InSbY3Al3N8 (Pm)

InSbY3Al3N8 was modelled from In2Ga3Al3N8 (Pm; itself made from InGa3N4 by substitution) by replacing Ga by Y, then replacing 50% of the In by Sb in an ordered pattern.

VASP relaxed the cell in PBE, with PBE PAW potentials (N, Al, Y_sv, In_d, Sb), a 520 eV cutoff, Gaussian smearing of 0.02 eV. That geometry also served for the hybrid HSE06@PBE (GPAW). A copy was also relaxed with the machine-learned potential PET-OMat-S+D3(BJ).

Computing times, on virtual CPUs of a shared server
Method | k-points | One run
PBE (VASP) | 4×7×3 | not given
r2SCAN (VASP) | 4×7×3 | not given
HSE06@PBE (GPAW) | 2×4×2 | 3.6 min on 8 CPUs
PET-OMat-S+D3(BJ) | n/a | under 1 s on 1 CPU
One run is the wall time to compute the 16-atom cell from scratch, at fixed geometry with those k-points, plus any analysis of its bands, orbitals and charges, which differs between methods.

An atom moved by 1.2 Å as the cell relaxed, so its bonds may not be those that it was built with.

The crystal is monoclinic, Pm (No. 6), with a = 6.167 Å, b = 3.384 Å, c = 10.971 Å, β = 90.4°. Its sites are N 1b (0.156, 1/2, 0.0067), 1b (0.188, 1/2, 0.5375), 1a (0.993, 0, 0.2790), 1a (0.987, 0, 0.7849), 1a (0.493, 0, 0.1350), 1a (0.614, 0, 0.5833), 1b (0.585, 1/2, 0.3492), 1b (0.567, 1/2, 0.8157); Al 1a (0.680, 0, 0.2722), 1a (0.683, 0, 0.7493), 1b (0.499, 1/2, 0.5123); Y 1b (0.230, 1/2, 0.2373), 1b (0.209, 1/2, 0.7443), 1a (0.969, 0, 0.4873); Sb 1a (0.964, 0, 0.9793); In 1b (0.518, 1/2, 0.0104).

Method | Band gap (eV) | Formation energy (eV/atom) | Volume per atom (Å³) | Bulk modulus (GPa)
PBE | 1.43 | −0.921 | 14.31 | n/a
HSE06@PBE | 2.22 | n/a | n/a | n/a
PET-OMat-S+D3(BJ) | n/a | −1.069 | 13.85 | 105

In PBE the gap is indirect; the valence edge is mainly N p.

At 0 K, PET-OMat-S+D3(BJ) finds no imaginary vibration in a supercell of 32 atoms.